Relaxed structures: ZrTe2

The amount of I in strained ZrTe2 was varied, by putting it in place of one Te atom in cells of 27, 12 and 6 atoms. In each cell the atoms and the lattice normal to the strained plane relaxed.

I substituting for Te in ZrTe2 (P-3m1), under +1% of biaxial strain in the (0001) plane, 5.56% I, relaxed in PBE+D3(BJ) (VASP):
{"group": "R3m", "cell": {"a": 11.713, "c": 19.688}, "sites": [["I", "3a", 0, 0, 0.8694], ["Te", "3a", 0, 0, 0.203], ["Te", "3a", 0, 0, 0.5375], ["Te", "9b", 0.1099, 0.555, 0.6864], ["Te", "9b", 0.11, 0.2199, 0.3513], ["Te", "9b", 0.1105, 0.221, 0.6863], ["Te", "18c", 0.0003, 0.333, 0.5369], ["Zr", "9b", 0.2183, 0.4366, 0.4427], ["Zr", "9b", 0.2213, 0.1107, 0.4451], ["Zr", "9b", 0.2219, 0.4439, 0.7779]]}

I substituting for Te in ZrTe2 (P-3m1), under +1% of biaxial strain in the (0001) plane, 12.5% I, relaxed in PBE+D3(BJ) (VASP):
12
Lattice="-3.9044 0.0031 -6.6041 3.9044 0.0031 -6.6041 -3.9044 -6.7626 0.0032" pbc="T T T"
I -3.904 -4.506 -8.435
Te 0 -4.499 -8.422
Te -1.949 -1.129 -8.427
Te 1.949 -1.129 -8.427
Zr -1.903 -3.349 -6.58
Zr 1.903 -3.349 -6.58
Zr 0 -0.054 -6.591
Te -5.838 -5.632 -4.807
Te -1.971 -5.632 -4.807
Te -3.904 -2.261 -4.798
Te 0 -2.238 -4.752
Zr 0 0 -0.002

I substituting for Te in ZrTe2 (P-3m1), under +1% of biaxial strain in the (0001) plane, 25% I, relaxed in PBE+D3(BJ) (VASP):
6
Lattice="3.9044 0 0 -1.9522 3.3813 0 0 0 13.3648" pbc="T T T"
Te 1.952 1.127 1.747
I 0 2.254 4.869
Zr 0 0 6.796
Te 1.952 1.127 8.574
Te 0 2.254 11.491
Zr 0 0 13.3
